Computed properties of CoSeBr (C2/m)

The starting structure is a calculated one from the Open Quantum Materials Database.

Our DFT code relaxed the cell in r2SCAN+rVV10, with our DFT code's soft PAW datasets, plane waves to 500 eV, Gaussian smearing of 0.02 eV. That geometry also served for the hybrid HSE06 (VASP) and vdW-DF-cx+U (VASP; U = 3.32 eV on Co d). A copy was also relaxed with rVV10 (our DFT code).

Computing times, on virtual CPUs of a shared AMD EPYC server
Method | k-points | One run
r2SCAN+rVV10 (our DFT code) | 7×4×7 | 57 s on 1 CPU
r2SCAN+rVV10 (VASP) | 7×4×7 | not given
rVV10 (our DFT code) | 7×4×7 | 35 s on 1 CPU
vdW-DF-cx+U (VASP) | 7×4×7 | not given
r2SCAN+rVV10 (our DFT code, second run) | 7×4×7 | 31 s on 1 CPU
mBEEF (VASP) | 7×4×7 | not given
HSE06 (VASP) | 4×2×4 | not given
HISS (our DFT code) | 5×3×5 | 68 s on 1 CPU
PBEsol+DMFT (w2dynamics) | 10×6×10 | not given
One run is the wall time to compute the 6-atom cell from scratch, at fixed geometry with those k-points, plus any analysis of its bands, orbitals and charges, which differs between methods. Semilocal runs correct the energies, forces and stresses of HISS (our DFT code) for a coarse k-mesh, and a single run's time leaves them out. DMFT's k-points and times are for primitive cells, which can have fewer atoms, and one run covers its bands and all the iterations of its loop.

The properties listed below are for a state with no moment on Co. The formation energy's elemental references include the Br2 molecule.

Monoclinic, C2/m (No. 12), with a = 13.166 Å, b = 3.434 Å, c = 6.152 Å, β = 116.9°
Co 4i (0.2494, 0, 0.241)
Se 4i (0.3532, 0, 0.022)
Br 4i (0.1307, 0, 0.462)

Co has 3 Br at 2.48 to 2.49 and 3 Se at 2.31 to 2.33 Å.

At 0 K, rVV10 finds no imaginary vibration at the zone centre.

Property | Method and value
Band gap (eV) | r2SCAN+rVV10 gives 0.95, HSE06 gives 1.83, rVV10 gives 0.40, vdW-DF-cx+U gives 0.92
Formation energy (eV/atom) | r2SCAN+rVV10 gives −0.538, rVV10 gives −0.465
Volume per atom (Å³) | r2SCAN+rVV10 gives 20.67, rVV10 gives 21.18
Bulk modulus (GPa) | rVV10 gives 38
Harmonic-mean hole mass (m_e) | r2SCAN+rVV10 gives 2.00, rVV10 gives 1.56, vdW-DF-cx+U gives 1.54
Shear modulus (GPa) | rVV10 gives 19
Highest TO phonon at Γ (cm⁻¹) | rVV10 gives 278

In r2SCAN+rVV10 the gap is nearly direct; the conduction edge is mainly Co d. Dynamical mean-field theory (PBEsol+DMFT in w2dynamics; U = 8.1 eV and J = 0.88 eV on Co d; a static U of 3 eV on Br p and 3 eV on Se p) describes the paramagnet at 600 K. Such results depend on U and J, and a gap is typically 0.6 eV off. The paramagnet is an insulator, whose states are 81% Co d just below the gap and 51% just above. It has a gap of about 0.5 eV and no large unscreened d moment.